Relaxed structures: U2PN2

Films of U2PN2 with (10-11) faces were cut to different thicknesses. Each has the bulk's composition, and bare surfaces. The in-plane lattice was held at the bulk's, and all atoms relaxed.

U2PN2 (P-3m1), spin-polarized, relaxed in LDA:
{"group": "P-3m1", "cell": {"a": 3.715, "c": 6.385}, "sites": [["N", "2d", "1/3", "2/3", 0.6243], ["P", "1a", 0, 0, 0], ["U", "2d", "1/3", "2/3", 0.2783]]}

The (10-11) surface of U2PN2 (P-3m1), 5.8 Å film, spin-polarized, relaxed in PBEsol:
10
Lattice="7.4276 0 0 -0.9393 3.6154 0 0 0 18.1326" pbc="T T F"
U 0.48 2.054 6.7
N 2.328 2.535 7.46
N 1.01 0.262 7.747
P 5.589 1.452 7.788
U 3.102 0.806 8.607
U 6.118 3.519 9.526
P 3.631 2.873 10.345
N 1.721 0.447 10.385
N 6.891 1.79 10.673
U 1.312 2.271 11.432

The (10-11) surface of U2PN2 (P-3m1), 5.8 Å film, spin-polarized, relaxed in LDA (doubtful):
10
Lattice="7.3867 -0.0001 0 -0.9342 3.5957 0 0 0 18.1326" pbc="T T F"
U 0.464 2.04 6.737
N 2.312 2.52 7.45
N 1.019 0.265 7.734
P 5.554 1.443 7.814
U 3.074 0.799 8.598
U 6.094 3.503 9.535
P 3.614 2.858 10.319
N 1.697 0.441 10.399
N 6.856 1.781 10.683
U 1.318 2.262 11.396

The (10-11) surface of U2PN2 (P-3m1), 8.7 Å film, spin-polarized, relaxed in PBEsol:
15
Lattice="7.4276 0 0 -0.9393 3.6154 0 0 0 21.0216" pbc="T T F"
U 0.553 2.073 6.669
N 2.361 2.543 7.554
N 1.045 0.271 7.679
P 5.595 1.454 7.68
U 3.098 0.805 8.686
U 6.123 3.521 9.424
N 1.612 0.419 10.332
P 3.67 2.883 10.511
N 6.668 1.732 10.69
U 1.218 2.246 11.598
U 5.182 1.346 12.335
P 2.685 0.698 13.341
N -0.193 1.88 13.342
N 4.98 3.224 13.467
U 0.3 0.078 14.353

The (10-11) surface of U2PN2 (P-3m1), 8.7 Å film, spin-polarized, relaxed in LDA (doubtful):
15
Lattice="7.3867 -0.0001 0 -0.9342 3.5957 0 0 0 21.0216" pbc="T T F"
U 0.544 2.061 6.71
N 2.344 2.528 7.576
N 1.052 0.273 7.705
P 5.561 1.445 7.705
U 3.078 0.8 8.708
U 6.087 3.501 9.442
N 1.59 0.413 10.343
P 3.65 2.868 10.511
N 6.644 1.726 10.678
U 1.213 2.234 11.58
U 5.156 1.34 12.314
P 2.674 0.695 13.317
N -0.205 1.866 13.317
N 4.957 3.207 13.446
U 0.304 0.079 14.312

The (10-11) surface of U2PN2 (P-3m1), 11.6 Å film, spin-polarized, relaxed in PBEsol:
20
Lattice="7.4276 0 0 -0.9393 3.6154 0 0 0 23.9106" pbc="T T F"
U 0.563 2.076 6.674
N 2.366 2.544 7.571
N 1.057 0.275 7.687
P 5.596 1.454 7.668
U 3.099 0.805 8.704
U 6.123 3.52 9.414
N 1.603 0.416 10.355
P 3.669 2.883 10.503
N 6.681 1.736 10.646
U 1.195 2.24 11.613
U 5.207 1.353 12.297
N -0.279 1.857 13.265
P 2.732 0.71 13.408
N 4.798 3.176 13.555
U 0.279 0.072 14.496
U 3.302 2.788 15.206
P 0.805 2.139 16.243
N 5.344 3.318 16.224
N 4.035 1.048 16.34
U 5.839 1.517 17.237

The (10-11) surface of U2PN2 (P-3m1), 11.6 Å film, spin-polarized, relaxed in LDA (doubtful):
20
Lattice="7.3867 -0.0001 0 -0.9342 3.5957 0 0 0 23.9106" pbc="T T F"
U 0.551 2.062 6.719
N 2.347 2.529 7.596
N 1.061 0.276 7.711
P 5.559 1.444 7.701
U 3.076 0.799 8.728
U 6.092 3.502 9.437
N 1.583 0.411 10.371
P 3.646 2.867 10.509
N 6.65 1.728 10.659
U 1.191 2.229 11.615
U 5.175 1.345 12.296
N -0.284 1.845 13.251
P 2.72 0.707 13.402
N 4.783 3.162 13.54
U 0.274 0.071 14.474
U 3.29 2.774 15.183
P 0.807 2.129 16.209
N 5.305 3.298 16.2
N 4.019 1.044 16.315
U 5.815 1.511 17.192
